Ca3Ga3Si2SbO14 (P321)

The starting structure is a calculated one from the Materials Cloud three-dimensional crystals database, as copied in the data set Massive Atomic Diversity.

VASP relaxed the cell in HSE06, with PBE PAW potentials (O, Si, Ca_sv, Ga_d, Sb_GW), a 520 eV cutoff, Gaussian smearing of 0.02 eV, 25% exact exchange screened at 0.2 1/Å, and energies, forces and stresses corrected to twice the k-points along each axis by r2SCAN's change. A copy was also relaxed with r2SCAN (VASP) and the machine-learned potential SevenNet-l3i5.

Computing times, on virtual CPUs of a shared Intel Xeon server
Method | k-points | One run
HSE06 (VASP) | 2×2×3 | 7.2 min on 16 CPUs
r2SCAN (VASP) | 3×3×5 | 5.4 min on 2 CPUs
mBEEF (VASP) | 3×3×5 | 6.9 min on 2 CPUs
mBJ (VASP) | 3×3×5 | 7.5 min on 2 CPUs
DD-RSH-CAM (VASP) | 2×2×3 | 4.7 min on 16 CPUs
HSE06+BSE (VASP) | 3×3×5 | 17 min on 16 CPUs
SevenNet-l3i5 | n/a | 1.4 s on 1 CPU
One run is the wall time to compute the 23-atom cell from scratch, at fixed geometry with those k-points, plus any analysis of its bands, orbitals and charges, which differs between methods. One run of DD-RSH-CAM (VASP) leaves out the run for its permittivity. Semilocal runs correct the energies, forces and stresses of HSE06 (VASP) for a coarse k-mesh, and a single run's time leaves them out. The time of a method with +BSE in its name includes its semilocal bands and screening, but not the run whose gap it borrows.

Spin-orbit coupling is left out of the properties listed below, though the crystal holds Sb. The HSE06 k-mesh is coarse, which can put its gap about 0.05 eV off.

Property | HSE06 | r2SCAN | SevenNet-l3i5
Band gap (eV) | 5.47 | 4.34 | n/a
Formation energy (eV/atom) | −2.587 | −2.722 | −2.450
Volume per atom (Å³) | 12.44 | 12.40 | 12.81
Bulk modulus (GPa) | n/a | n/a | 101

In HSE06 the gap is indirect. The hybrid DD-RSH-CAM in the program VASP disagrees on the band gap, giving 7.38 eV. Excitons were added by the Bethe-Salpeter equation (HSE06+BSE, in VASP), on PBEsol bands moved rigidly to the gap of HSE06. In tests, such excitons' binding energies lay up to 35% above those of published calculations. The ions are held still. In a polar crystal their screening weakens the real binding, at times severalfold if it is well under 1 eV. The equation's k-mesh and limited bands can put its refractive index 5% off, or 10% near the absorption edge. HSE06's gap is often 1 to 3 eV too narrow in a wide-gap crystal, and about 1 eV in a thin film, which puts the excitons too low by as much, and an index up to 15% too high. In HSE06+BSE, the lowest direct exciton's binding energy is 0.76 eV, the lowest bright exciton's energy is 4.83 eV and the mean refractive index at 589 nm is 1.85. The binding energy counts from the smallest direct gap, and that exciton is bright.

At 0 K, SevenNet-l3i5 finds a vibration that is very soft or unstable.

{"space_group": "P321 (No. 150)", "abc_angstrom": [8.13, 8.13, 4.998], "angles": [90, 90, 120], "sites": [["O", "2d", 0.6667, 0.3333, 0.229], ["O", "6g", 0.2246, 0.0868, 0.2334], ["O", "6g", 0.3212, 0.4771, 0.3146], ["Si", "2d", 0.3333, 0.6667, 0.4516], ["Ca", "3e", 0, 0.4254, 0], ["Ga", "3f", 0, 0.7458, 0.5], ["Sb", "1a", 0, 0, 0]]}